Relaxed structures: Ca3HfZr2N6

Films of Ca3HfZr2N6 with (100) faces were cut to different thicknesses. Each has the bulk's composition, and bare surfaces. Indices refer to the conventional cell of the ordered crystal (C2/m). The in-plane lattice was held at the bulk's, and all atoms relaxed.

Ca3HfZr2N6 (C2/m), relaxed in HSE06:
{"group": "C2/m", "cell": {"a": 14.671, "b": 3.293, "c": 6.758, "beta": 105.38}, "sites": [["Ca", "2a", 0, 0, 0], ["Ca", "4i", 0.1665, 0.5, 0.3336], ["Hf", "2c", 0, 0, 0.5], ["N", "4i", 0.0077, 0.5, 0.7285], ["N", "4i", 0.158, 0, 0.6026], ["N", "4i", 0.1747, 0, 0.0631], ["Zr", "4i", 0.1665, 0.5, 0.833]]}

Ca3HfZr2N6 (C2/m), relaxed in r2SCAN+rVV10:
{"group": "C2/m", "cell": {"a": 14.654, "b": 3.292, "c": 6.75, "beta": 105.29}, "sites": [["Ca", "2a", 0, 0, 0], ["Ca", "4i", 0.1665, 0.5, 0.3336], ["Hf", "2c", 0, 0, 0.5], ["N", "4i", 0.0072, 0.5, 0.7284], ["N", "4i", 0.1579, 0, 0.6013], ["N", "4i", 0.1743, 0, 0.0641], ["Zr", "4i", 0.1663, 0.5, 0.8328]]}

The (100) surface of Ca3HfZr2N6 (C2/m), 7.0 Å film, relaxed in HSE06:
12
Lattice="6.756 0.0002 0 -0.0001 3.2948 0 0 0 17.9039" pbc="T T F"
Ca 3.197 0 6.5
N 5.128 1.648 6.575
Zr 6.554 0 6.74
N 1.372 1.647 6.76
N 6.68 0 8.838
Hf 1.443 1.647 8.952
Ca 4.821 1.648 8.952
N 2.962 0 9.066
N 1.513 1.647 11.144
Zr 3.087 0 11.164
N 4.513 1.647 11.329
Ca 6.445 0 11.403

The (100) surface of Ca3HfZr2N6 (C2/m), 7.0 Å film, relaxed in PBEsol:
12
Lattice="6.7196 0.0002 0 -0.0001 3.2772 0 0 0 17.9039" pbc="T T F"
Ca 3.176 0 6.526
N 5.088 1.639 6.596
Zr 6.518 0 6.75
N 1.372 1.639 6.772
N 6.637 0 8.849
Hf 1.435 1.639 8.952
Ca 4.795 1.639 8.952
N 2.952 0 9.054
N 1.497 1.639 11.131
Zr 3.071 0 11.153
N 4.501 1.639 11.308
Ca 6.413 0 11.378

The (100) surface of Ca3HfZr2N6 (C2/m), 7.0 Å film, relaxed in r2SCAN:
12
Lattice="6.7669 0.0002 0 -0.0001 3.2997 0 0 0 17.9039" pbc="T T F"
Ca 3.2 0 6.502
N 5.128 1.65 6.578
Zr 6.563 0 6.736
N 1.38 1.65 6.764
N 6.689 0 8.843
Hf 1.445 1.65 8.952
Ca 4.828 1.65 8.952
N 2.967 0 9.061
N 1.509 1.65 11.14
Zr 3.093 0 11.168
N 4.529 1.65 11.326
Ca 6.456 0 11.402

The (100) surface of Ca3HfZr2N6 (C2/m), 7.0 Å film, relaxed in r2SCAN+rVV10:
12
Lattice="6.7513 0.0002 0 -0.0001 3.2914 0 0 0 17.9039" pbc="T T F"
Ca 3.194 0 6.505
N 5.111 1.646 6.582
Zr 6.548 0 6.737
N 1.377 1.646 6.766
N 6.672 0 8.845
Hf 1.442 1.646 8.952
Ca 4.817 1.646 8.952
N 2.962 0 9.059
N 1.506 1.646 11.138
Zr 3.086 0 11.167
N 4.523 1.646 11.322
Ca 6.44 0 11.399

The (100) surface of Ca3HfZr2N6 (C2/m), 14.1 Å film, relaxed in HSE06:
24
Lattice="6.756 0.0002 0 -0.0001 3.2948 0 0 0 24.9393" pbc="T T F"
Ca 3.202 0 6.467
N 5.125 1.648 6.566
Zr 6.549 0 6.733
N 1.373 1.647 6.741
N 6.678 0 8.818
Hf 1.502 1.647 8.903
Ca 4.795 1.647 8.942
N 2.957 0 9.034
N 1.529 1.647 11.171
Zr 3.039 0 11.305
Ca 6.438 0 11.275
N 4.574 1.647 11.412
N 3.132 0 13.528
Zr 4.667 1.647 13.635
Ca 1.267 1.647 13.664
N 6.176 0 13.768
N 4.749 1.647 15.906
Ca 2.91 0 15.998
Hf 6.204 0 16.036
N 1.028 1.647 16.122
N 6.333 0 18.199
Zr 1.157 1.647 18.206
N 2.581 0 18.374
Ca 4.504 1.647 18.472

The (100) surface of Ca3HfZr2N6 (C2/m), 14.1 Å film, relaxed in PBEsol:
24
Lattice="6.7196 0.0002 0 -0.0001 3.2772 0 0 0 24.9393" pbc="T T F"
Ca 3.175 0 6.511
N 5.08 1.639 6.606
Zr 6.509 0 6.761
N 1.368 1.639 6.77
N 6.631 0 8.845
Hf 1.487 1.639 8.927
N 2.941 0 9.043
Ca 4.767 1.639 8.961
N 1.51 1.639 11.179
Zr 3.022 0 11.307
Ca 6.402 0 11.282
N 4.558 1.639 11.411
N 3.106 0 13.528
Zr 4.642 1.639 13.632
Ca 1.263 1.639 13.657
N 6.154 0 13.761
N 4.723 1.639 15.897
Ca 2.897 0 15.978
Hf 6.177 0 16.012
N 1.033 1.639 16.094
N 6.296 0 18.169
Zr 1.155 1.639 18.179
N 2.584 0 18.333
Ca 4.489 1.639 18.428

The (100) surface of Ca3HfZr2N6 (C2/m), 14.1 Å film, relaxed in r2SCAN:
24
Lattice="6.7669 0.0002 0 -0.0001 3.2997 0 0 0 24.9393" pbc="T T F"
Ca 3.2 0 6.462
N 5.119 1.65 6.564
Zr 6.553 0 6.723
N 1.376 1.65 6.738
N 6.682 0 8.816
Hf 1.501 1.65 8.897
Ca 4.799 1.65 8.937
N 2.956 0 9.021
N 1.524 1.65 11.168
Zr 3.041 0 11.301
Ca 6.448 0 11.272
N 4.586 1.65 11.406
N 3.132 0 13.534
Zr 4.677 1.65 13.638
Ca 1.27 1.65 13.668
N 6.194 0 13.771
N 4.763 1.65 15.918
Ca 2.919 0 16.002
Hf 6.217 0 16.043
N 1.036 1.65 16.123
N 6.342 0 18.201
Zr 1.165 1.65 18.216
N 2.599 0 18.375
Ca 4.518 1.65 18.478

The (100) surface of Ca3HfZr2N6 (C2/m), 14.1 Å film, relaxed in r2SCAN+rVV10:
24
Lattice="6.7513 0.0002 0 -0.0001 3.2914 0 0 0 24.9393" pbc="T T F"
Ca 3.193 0 6.473
N 5.102 1.646 6.576
Zr 6.538 0 6.732
N 1.372 1.646 6.748
N 6.665 0 8.826
Hf 1.495 1.646 8.907
Ca 4.788 1.646 8.945
N 2.951 0 9.028
N 1.517 1.646 11.171
Zr 3.034 0 11.302
Ca 6.432 0 11.275
N 4.578 1.646 11.406
N 3.123 0 13.533
Zr 4.666 1.646 13.637
Ca 1.268 1.646 13.664
N 6.183 0 13.768
N 4.75 1.646 15.911
Ca 2.912 0 15.994
Hf 6.206 0 16.033
N 1.036 1.646 16.114
N 6.328 0 18.191
Zr 1.163 1.646 18.208
N 2.598 0 18.363
Ca 4.508 1.646 18.466

The (100) surface of Ca3HfZr2N6 (C2/m), 21.1 Å film, relaxed in HSE06:
36
Lattice="6.756 0.0002 0 -0.0001 3.2948 0 0 0 31.9747" pbc="T T F"
Ca 3.206 0 6.45
N 5.129 1.647 6.547
Zr 6.554 0 6.715
N 1.378 1.647 6.722
N 6.682 0 8.799
Hf 1.506 1.647 8.886
Ca 4.8 1.647 8.922
N 2.961 0 9.016
N 1.533 1.647 11.152
Zr 3.048 0 11.283
Ca 6.44 0 11.257
N 4.576 1.647 11.392
N 3.136 0 13.515
Ca 1.276 1.647 13.632
Zr 4.665 1.647 13.63
N 6.183 0 13.753
N 4.75 1.647 15.879
Ca 2.885 0 15.987
Hf 6.263 0 15.987
N 1.021 1.647 16.095
N 6.343 0 18.222
Zr 1.105 1.647 18.345
Ca 4.494 1.647 18.342
N 2.634 0 18.46
N 1.194 1.647 20.583
Zr 2.722 0 20.691
Ca 6.086 0 20.717
N 4.237 1.647 20.823
N 2.809 0 22.959
Ca 0.97 1.647 23.052
Hf 4.265 1.647 23.089
N 5.844 0 23.176
Zr 5.973 0 25.26
N 4.393 1.647 25.252
N 0.641 1.647 25.428
Ca 2.564 0 25.525

The (100) surface of Ca3HfZr2N6 (C2/m), 21.1 Å film, relaxed in PBEsol:
36
Lattice="6.7196 0.0002 0 -0.0001 3.2772 0 0 0 31.9747" pbc="T T F"
Ca 3.176 0 6.51
N 5.081 1.639 6.605
Zr 6.511 0 6.76
N 1.37 1.639 6.77
N 6.632 0 8.845
Hf 1.488 1.639 8.928
N 2.943 0 9.043
Ca 4.768 1.639 8.959
N 1.509 1.639 11.177
Zr 3.028 0 11.305
Ca 6.4 0 11.282
N 4.556 1.639 11.409
N 3.107 0 13.533
Ca 1.267 1.639 13.644
Zr 4.638 1.639 13.644
N 6.157 0 13.762
N 4.719 1.639 15.887
Ca 2.87 0 15.987
Hf 6.229 0 15.987
N 1.02 1.639 16.088
N 6.302 0 18.213
Zr 1.101 1.639 18.331
Ca 4.472 1.639 18.331
N 2.632 0 18.441
N 1.183 1.639 20.566
Zr 2.711 0 20.669
Ca 6.059 0 20.693
N 4.23 1.639 20.797
N 2.797 0 22.932
Ca 0.971 1.639 23.015
Hf 4.251 1.639 23.047
N 5.827 0 23.13
Zr 5.948 0 25.215
N 4.37 1.639 25.205
N 0.658 1.639 25.37
Ca 2.563 0 25.465

The (100) surface of Ca3HfZr2N6 (C2/m), 21.1 Å film, relaxed in r2SCAN:
36
Lattice="6.7669 0.0002 0 -0.0001 3.2997 0 0 0 31.9747" pbc="T T F"
Ca 3.201 0 6.438
N 5.12 1.65 6.54
Zr 6.554 0 6.699
N 1.377 1.65 6.714
N 6.683 0 8.792
Hf 1.5 1.65 8.874
Ca 4.8 1.65 8.912
N 2.957 0 8.998
N 1.523 1.65 11.142
Ca 6.445 0 11.249
Zr 3.046 0 11.274
N 4.585 1.65 11.38
N 3.132 0 13.515
Ca 1.275 1.65 13.629
Zr 4.671 1.65 13.628
N 6.197 0 13.751
N 4.758 1.65 15.884
Ca 2.89 0 15.987
Hf 6.273 0 15.987
N 1.022 1.65 16.09
N 6.35 0 18.224
Zr 1.109 1.65 18.346
Ca 4.505 1.65 18.345
N 2.647 0 18.459
N 1.195 1.65 20.595
Zr 2.733 0 20.7
Ca 6.101 0 20.726
N 4.256 1.65 20.832
N 2.823 0 22.977
Ca 0.979 1.65 23.063
Hf 4.279 1.65 23.1
N 5.864 0 23.183
Zr 5.992 0 25.276
N 4.402 1.65 25.261
N 0.66 1.65 25.435
Ca 2.579 0 25.536

The (100) surface of Ca3HfZr2N6 (C2/m), 21.1 Å film, relaxed in r2SCAN+rVV10:
36
Lattice="6.7513 0.0002 0 -0.0001 3.2914 0 0 0 31.9747" pbc="T T F"
Ca 3.193 0 6.458
N 5.103 1.646 6.559
Zr 6.539 0 6.715
N 1.373 1.646 6.732
N 6.665 0 8.809
Hf 1.494 1.646 8.891
Ca 4.789 1.646 8.928
N 2.951 0 9.013
N 1.516 1.646 11.154
Zr 3.039 0 11.283
Ca 6.429 0 11.26
N 4.575 1.646 11.389
N 3.122 0 13.522
Ca 1.272 1.646 13.634
Zr 4.66 1.646 13.634
N 6.184 0 13.754
N 4.745 1.646 15.886
Ca 2.883 0 15.987
Hf 6.259 0 15.987
N 1.021 1.646 16.089
N 6.333 0 18.22
Zr 1.107 1.646 18.341
Ca 4.495 1.646 18.34
N 2.644 0 18.452
N 1.191 1.646 20.586
Zr 2.727 0 20.691
Ca 6.088 0 20.715
N 4.25 1.646 20.821
N 2.815 0 22.962
Ca 0.977 1.646 23.047
Hf 4.272 1.646 23.083
N 5.853 0 23.166
N 4.394 1.646 25.243
Zr 5.979 0 25.26
N 0.664 1.646 25.415
Ca 2.573 0 25.517
